Relaxed structures: Mg2SeTe

Films of Mg2SeTe with (110) faces were cut to different thicknesses. Each has the bulk's composition, and bare surfaces. Indices refer to the conventional cell of the ordered crystal (P4/mmm). On the cubic axes of the simpler crystal in which Se and Te aren't told apart, (110) is of the type {100}. The in-plane lattice was held at the bulk's, and all atoms relaxed.

Mg2SeTe (P4/mmm), relaxed in mBEEF (VASP):
{"group": "P4/mmm", "cell": {"a": 4.041, "c": 5.695}, "sites": [["Mg", "1a", 0, 0, 0], ["Mg", "1d", 0.5, 0.5, 0.5], ["Se", "1c", 0.5, 0.5, 0], ["Te", "1b", 0, 0, 0.5]]}

The (110) surface of Mg2SeTe (P4/mmm), 8.6 Å film, relaxed in HSE06 (our DFT code):
12
Lattice="5.7036 0 0 0 5.7249 0 0 0 18.7039" pbc="T T F"
Te 2.852 2.862 6.205
Mg 2.852 0 6.538
Se 0 0 6.608
Mg 0 2.862 6.766
Mg 0 0 9.352
Te 2.852 0 9.352
Se 0 2.862 9.352
Mg 2.852 2.862 9.352
Mg 0 2.862 11.938
Se 0 0 12.096
Mg 2.852 0 12.166
Te 2.852 2.862 12.499

The (110) surface of Mg2SeTe (P4/mmm), 8.6 Å film, relaxed in PBEsol (our DFT code):
12
Lattice="5.6856 0 0 0 5.7045 0 0 0 18.7039" pbc="T T F"
Te 2.843 2.852 6.22
Mg 2.843 0 6.541
Se 0 0 6.611
Mg 0 2.852 6.768
Mg 0 0 9.352
Te 2.843 0 9.352
Se 0 2.852 9.352
Mg 2.843 2.852 9.352
Mg 0 2.852 11.936
Se 0 0 12.093
Mg 2.843 0 12.163
Te 2.843 2.852 12.484

The (110) surface of Mg2SeTe (P4/mmm), 8.6 Å film, relaxed in r2SCAN (our DFT code):
12
Lattice="5.7173 0 0 0 5.7383 0 0 0 18.7039" pbc="T T F"
Te 2.859 2.869 6.193
Mg 2.859 0 6.533
Se 0 0 6.604
Mg 0 2.869 6.759
Mg 0 0 9.352
Te 2.859 0 9.352
Se 0 2.869 9.352
Mg 2.859 2.869 9.352
Mg 0 2.869 11.945
Se 0 0 12.1
Mg 2.859 0 12.171
Te 2.859 2.869 12.511

The (110) surface of Mg2SeTe (P4/mmm), 8.6 Å film, relaxed in mBEEF (VASP):
12
Lattice="5.6955 0 0 0 5.7149 0 0 0 18.7039" pbc="T T F"
Te 2.848 2.857 6.211
Mg 2.848 0 6.543
Se 0 0 6.617
Mg 0 2.857 6.778
Mg 0 0 9.352
Te 2.848 0 9.352
Se 0 2.857 9.352
Mg 2.848 2.857 9.352
Mg 0 2.857 11.926
Se 0 0 12.087
Mg 2.848 0 12.161
Te 2.848 2.857 12.493

The (110) surface of Mg2SeTe (P4/mmm), 11.4 Å film, relaxed in HSE06 (our DFT code):
16
Lattice="5.7036 0 0 0 5.7249 0 0 0 21.5559" pbc="T T F"
Te 2.852 2.862 6.115
Se 0 0 6.601
Mg 2.852 0 6.63
Mg 0 2.862 6.819
Mg 2.852 2.862 9.081
Mg 0 0 9.272
Se 0 2.862 9.401
Te 2.852 0 9.452
Te 2.852 2.862 12.104
Se 0 0 12.155
Mg 0 2.862 12.284
Mg 2.852 0 12.475
Mg 0 0 14.737
Mg 2.852 2.862 14.926
Se 0 2.862 14.955
Te 2.852 0 15.44

The (110) surface of Mg2SeTe (P4/mmm), 11.4 Å film, relaxed in PBEsol (our DFT code):
16
Lattice="5.6856 0 0 0 5.7045 0 0 0 21.5559" pbc="T T F"
Te 2.843 2.852 6.118
Se 0 0 6.618
Mg 2.843 0 6.655
Mg 0 2.852 6.83
Mg 2.843 2.852 9.072
Mg 0 0 9.29
Se 0 2.852 9.415
Te 2.843 0 9.475
Se 0 0 12.141
Te 2.843 2.852 12.081
Mg 0 2.852 12.266
Mg 2.843 0 12.484
Mg 0 0 14.726
Se 0 2.852 14.938
Mg 2.843 2.852 14.901
Te 2.843 0 15.438

The (110) surface of Mg2SeTe (P4/mmm), 11.4 Å film, relaxed in r2SCAN (our DFT code):
16
Lattice="5.7173 0 0 0 5.7383 0 0 0 21.5559" pbc="T T F"
Te 2.859 2.869 6.116
Se 0 0 6.597
Mg 2.859 0 6.61
Mg 0 2.869 6.806
Mg 2.859 2.869 9.099
Mg 0 0 9.276
Te 2.859 0 9.436
Se 0 2.869 9.395
Te 2.859 2.869 12.12
Se 0 0 12.161
Mg 0 2.869 12.28
Mg 2.859 0 12.457
Mg 0 0 14.749
Mg 2.859 2.869 14.946
Se 0 2.869 14.959
Te 2.859 0 15.44

The (110) surface of Mg2SeTe (P4/mmm), 11.4 Å film, relaxed in mBEEF (VASP):
16
Lattice="5.6955 0 0 0 5.7149 0 0 0 21.5559" pbc="T T F"
Te 2.848 2.857 6.133
Se 0 0 6.613
Mg 2.848 0 6.626
Mg 0 2.857 6.826
Mg 2.848 2.857 9.095
Mg 0 0 9.275
Te 2.848 0 9.442
Se 0 2.857 9.394
Te 2.848 2.857 12.114
Se 0 0 12.162
Mg 0 2.857 12.28
Mg 2.848 0 12.461
Mg 0 0 14.73
Se 0 2.857 14.943
Mg 2.848 2.857 14.93
Te 2.848 0 15.423

The (110) surface of Mg2SeTe (P4/mmm), 14.3 Å film, relaxed in HSE06 (our DFT code):
20
Lattice="5.7036 0 0 0 5.7249 0 0 0 24.4079" pbc="T T F"
Te 2.852 2.862 6.145
Mg 2.852 0 6.546
Se 0 0 6.635
Mg 0 2.862 6.842
Mg 2.852 2.862 9.167
Mg 0 0 9.356
Te 2.852 0 9.353
Se 0 2.862 9.429
Se 0 0 12.204
Mg 2.852 0 12.204
Mg 0 2.862 12.204
Te 2.852 2.862 12.204
Se 0 2.862 14.978
Mg 0 0 15.052
Te 2.852 0 15.055
Mg 2.852 2.862 15.241
Mg 0 2.862 17.566
Se 0 0 17.773
Mg 2.852 0 17.862
Te 2.852 2.862 18.263

The (110) surface of Mg2SeTe (P4/mmm), 14.3 Å film, relaxed in PBEsol (our DFT code):
20
Lattice="5.6856 0 0 0 5.7045 0 0 0 24.4079" pbc="T T F"
Te 2.843 2.852 6.158
Mg 2.843 0 6.558
Se 0 0 6.656
Mg 0 2.852 6.86
Mg 2.843 2.852 9.172
Mg 0 0 9.378
Te 2.843 0 9.363
Se 0 2.852 9.448
Se 0 0 12.204
Mg 2.843 0 12.204
Mg 0 2.852 12.204
Te 2.843 2.852 12.204
Mg 0 0 15.03
Te 2.843 0 15.045
Se 0 2.852 14.959
Mg 2.843 2.852 15.236
Mg 0 2.852 17.548
Se 0 0 17.752
Mg 2.843 0 17.85
Te 2.843 2.852 18.25

The (110) surface of Mg2SeTe (P4/mmm), 14.3 Å film, relaxed in r2SCAN (our DFT code):
20
Lattice="5.7173 0 0 0 5.7383 0 0 0 24.4079" pbc="T T F"
Te 2.859 2.869 6.135
Mg 2.859 0 6.535
Se 0 0 6.622
Mg 0 2.869 6.823
Mg 2.859 2.869 9.171
Mg 0 0 9.348
Te 2.859 0 9.347
Se 0 2.869 9.417
Se 0 0 12.204
Mg 2.859 0 12.204
Mg 0 2.869 12.204
Te 2.859 2.869 12.204
Se 0 2.869 14.991
Mg 0 0 15.06
Te 2.859 0 15.061
Mg 2.859 2.869 15.237
Mg 0 2.869 17.585
Se 0 0 17.786
Mg 2.859 0 17.873
Te 2.859 2.869 18.272

The (110) surface of Mg2SeTe (P4/mmm), 14.3 Å film, relaxed in mBEEF (VASP):
20
Lattice="5.6955 0 0 0 5.7149 0 0 0 24.4079" pbc="T T F"
Te 2.848 2.857 6.157
Mg 2.848 0 6.549
Se 0 0 6.643
Mg 0 2.857 6.851
Mg 2.848 2.857 9.17
Mg 0 0 9.356
Te 2.848 0 9.352
Se 0 2.857 9.425
Se 0 0 12.204
Mg 2.848 0 12.204
Mg 0 2.857 12.204
Te 2.848 2.857 12.204
Se 0 2.857 14.983
Mg 0 0 15.052
Te 2.848 0 15.056
Mg 2.848 2.857 15.238
Mg 0 2.857 17.557
Se 0 0 17.765
Mg 2.848 0 17.859
Te 2.848 2.857 18.251

The (110) surface of Mg2SeTe (P4/mmm), 17.1 Å film, relaxed in HSE06 (our DFT code):
24
Lattice="5.7036 0 0 0 5.7249 0 0 0 27.2598" pbc="T T F"
Te 2.852 2.862 6.112
Se 0 0 6.631
Mg 2.852 0 6.572
Mg 0 2.862 6.841
Mg 2.852 2.862 9.092
Mg 0 0 9.336
Te 2.852 0 9.384
Se 0 2.862 9.426
Te 2.852 2.862 12.101
Se 0 0 12.224
Mg 2.852 0 12.287
Mg 0 2.862 12.298
Mg 0 0 14.962
Se 0 2.862 15.036
Mg 2.852 2.862 14.972
Te 2.852 0 15.159
Se 0 0 17.834
Mg 0 2.862 17.923
Te 2.852 2.862 17.876
Mg 2.852 0 18.168
Mg 0 0 20.419
Se 0 2.862 20.629
Mg 2.852 2.862 20.688
Te 2.852 0 21.148

The (110) surface of Mg2SeTe (P4/mmm), 17.1 Å film, relaxed in PBEsol (our DFT code):
24
Lattice="5.6856 0 0 0 5.7045 0 0 0 27.2598" pbc="T T F"
Te 2.843 2.852 6.123
Mg 2.843 0 6.602
Se 0 0 6.666
Mg 0 2.852 6.866
Mg 2.843 2.852 9.09
Mg 0 0 9.374
Te 2.843 0 9.411
Se 0 2.852 9.454
Te 2.843 2.852 12.086
Se 0 0 12.232
Mg 2.843 0 12.309
Mg 0 2.852 12.296
Mg 0 0 14.964
Se 0 2.852 15.028
Mg 2.843 2.852 14.95
Te 2.843 0 15.173
Se 0 0 17.806
Te 2.843 2.852 17.848
Mg 0 2.852 17.885
Mg 2.843 0 18.17
Mg 0 0 20.394
Se 0 2.852 20.593
Mg 2.843 2.852 20.658
Te 2.843 0 21.137

The (110) surface of Mg2SeTe (P4/mmm), 17.1 Å film, relaxed in r2SCAN (our DFT code):
24
Lattice="5.7173 0 0 0 5.7383 0 0 0 27.2598" pbc="T T F"
Te 2.859 2.869 6.106
Se 0 0 6.615
Mg 2.859 0 6.551
Mg 0 2.869 6.82
Mg 2.859 2.869 9.104
Mg 0 0 9.327
Te 2.859 0 9.368
Se 0 2.869 9.411
Te 2.859 2.869 12.113
Se 0 0 12.22
Mg 2.859 0 12.27
Mg 0 2.869 12.289
Mg 0 0 14.971
Se 0 2.869 15.04
Mg 2.859 2.869 14.99
Te 2.859 0 15.147
Se 0 0 17.848
Mg 0 2.869 17.932
Te 2.859 2.869 17.892
Mg 2.859 0 18.156
Mg 0 0 20.44
Se 0 2.869 20.645
Mg 2.859 2.869 20.709
Te 2.859 0 21.154

The (110) surface of Mg2SeTe (P4/mmm), 17.1 Å film, relaxed in mBEEF (VASP):
24
Lattice="5.6955 0 0 0 5.7149 0 0 0 27.2598" pbc="T T F"
Te 2.848 2.857 6.134
Se 0 0 6.645
Mg 2.848 0 6.574
Mg 0 2.857 6.855
Mg 2.848 2.857 9.11
Mg 0 0 9.341
Te 2.848 0 9.382
Se 0 2.857 9.426
Te 2.848 2.857 12.112
Se 0 0 12.231
Mg 2.848 0 12.278
Mg 0 2.857 12.301
Mg 0 0 14.959
Se 0 2.857 15.029
Mg 2.848 2.857 14.982
Te 2.848 0 15.148
Se 0 0 17.834
Mg 0 2.857 17.919
Te 2.848 2.857 17.878
Mg 2.848 0 18.15
Mg 0 0 20.404
Se 0 2.857 20.614
Mg 2.848 2.857 20.685
Te 2.848 0 21.126
